Computed properties of TiWTa (I4mm)

This crystal was derived from TiWMo (I4mm; itself made from Mo by substitution) by replacing Mo by Ta.

Structure relaxed by PBEsol in a DFT program. Relaxed separately: the machine-learned potential PET-OMAD-S.

Computing times, on virtual CPUs of a shared Intel Xeon (Granite Rapids) server
Method | k-points | One run
PBEsol | 11×11×11 | 34 s on 1 CPU
r2SCAN | 11×11×11 | 69 s on 1 CPU
PET-OMAD-S | n/a | under 1 s on 1 CPU
One run is the wall time to compute the 3-atom cell from scratch, at fixed geometry with those k-points, plus any analysis of its bands, orbitals and charges, which differs between methods.

The plasma energy is the unscreened one, from the bands' slopes on the Fermi surface, which was sampled on a fine grid of its own, and not on the k-mesh. It is not the plasmon's energy, which is shifted by transitions between bands. Among metals that have been measured, Drude fits to optical data mostly come within 10% of such values for simple and noble metals. They are up to about 40% lower for transition metals and their compounds, and lower still for strongly correlated ones. The mean over directions is a root mean square, and can be far from the value in any one direction: here the values in the basal plane and along c differ by a factor of up to 1.6. Spin-orbit coupling can matter with Ta and W: in tests on metals with 5d elements, it lowered the plasma energy by 5% typically and 17% at most. The product ρλ of resistivity and mean free path follows from the Fermi surface alone, which was sampled on a fine grid of its own, and not on the k-mesh. It assumes one mean free path λ for all electrons, and gives neither ρ nor λ by itself. The smaller it is, the less resistivity a thin film's or wire's surfaces add. As a guide to real films it is rough: among metals that have been measured, fits to resistivity against thickness match it for some, and are larger for most, at times tenfold. The mean over directions is a harmonic one, and can be far from the value in any one direction: here the values in the basal plane and along c differ by a factor of up to 2.3. Spin-orbit coupling can matter with Ta and W: in tests on W and Pt, it raised ρλ by 10 to 25%.

data_TiWTa
_symmetry_space_group_name_H-M 'I4mm'
_symmetry_Int_Tables_number 107
_cell_length_a 3.212
_cell_length_b 3.212
_cell_length_c 9.561
_cell_angle_alpha 90
_cell_angle_beta 90
_cell_angle_gamma 90
loop_
_atom_site_label
_atom_site_fract_x
_atom_site_fract_y
_atom_site_fract_z
Ti1 0 0 0.0073
Ta1 0 0 0.325
W1 0 0 0.6677

Property | PBEsol | PET-OMAD-S
Formation energy (eV/atom) | 0.005 | −0.003
Volume per atom (Å³) | 16.44 | 16.45
Drude plasma energy (mean over directions), in eV | 5.95 | n/a
Resistivity times mean free path, ρλ (mean over directions), in 10⁻¹⁶ Ω m² | 5.90 | n/a

It has no band gap in PBEsol, and the states at the Fermi level are mainly Ti d, Ta d and W d.

At 0 K, PET-OMAD-S finds no imaginary vibration in a supercell of 24 atoms.